Ge2NI (Pmn21)

Ge2NI was built from Ge2NCl (Pmn21; itself made from GeSe by substitution) by replacing Cl by I.

rev-vdW-DF2: plane-wave DFT (VASP), gave the structure
G0W0@PBE: many-body GW (VASP), at the rev-vdW-DF2 geometry
GLLB-SC: DFT with a model potential (GPAW), at the rev-vdW-DF2 geometry
HSE06@PBE: hybrid DFT (GPAW), at the rev-vdW-DF2 geometry

Computing times, on virtual CPUs of a shared server
Method | k-points | One run
rev-vdW-DF2 (VASP) | 8×3×6 | not given
GLLB-SC (GPAW) | 8×3×6 | 2.1 min on 4 CPUs
HSE06@PBE (GPAW) | 5×2×4 | 3.5 min on 4 CPUs
G0W0@PBE (VASP) | 4×1×3 | not given
One run is the wall time to compute the 8-atom cell from scratch, at fixed geometry with those k-points, plus any analysis of its bands, orbitals and charges, which differs between methods.

The G0W0@PBE k-mesh misses a band edge, which was reached by a step of 0.53 eV along the rev-vdW-DF2 bands. The HSE06@PBE k-mesh misses a band edge, which was reached by a step of 0.26 eV along the rev-vdW-DF2 bands. Spin-orbit coupling is left out of the properties listed below, though the crystal holds I. The formation energy's elemental references include the I2 molecule. In rev-vdW-DF2, the conduction edge lies off the points of symmetry and was only roughly located, which at times puts the electron mass 10% or more off. In rev-vdW-DF2, the valence edge lies off the points of symmetry and was only roughly located, which at times puts the hole mass 10% or more off.

The crystal is orthorhombic (Pmn21). Its primitive cell in extended XYZ format, in Å:
8
Lattice="3.6371 0 0 0 11.2853 0 0 0 4.2013" pbc="T T T"
N 0 10.455 2.104
N 1.819 0.83 0.003
I 1.819 7.156 2.149
I 0 4.13 0.049
Ge 0 8.919 0.836
Ge 1.819 10.327 3.314
Ge 1.819 2.366 2.936
Ge 0 0.958 1.213

At 0 K, local-orbital LDA in the program CP2K finds no imaginary vibration at the zone centre.

Property | Method and value
Band gap (eV) | rev-vdW-DF2 gives 0.79, G0W0@PBE gives 1.17, GLLB-SC gives 1.37, HSE06@PBE gives 1.23
Formation energy (eV/atom) | rev-vdW-DF2 gives −0.080
Volume per atom (Å³) | rev-vdW-DF2 gives 21.56
Harmonic-mean electron mass (m_e) | rev-vdW-DF2 gives 0.551, GLLB-SC gives 0.588
Harmonic-mean hole mass (m_e) | rev-vdW-DF2 gives 0.38

In rev-vdW-DF2 the gap is indirect; the valence edge is mainly N p, Ge s and I p.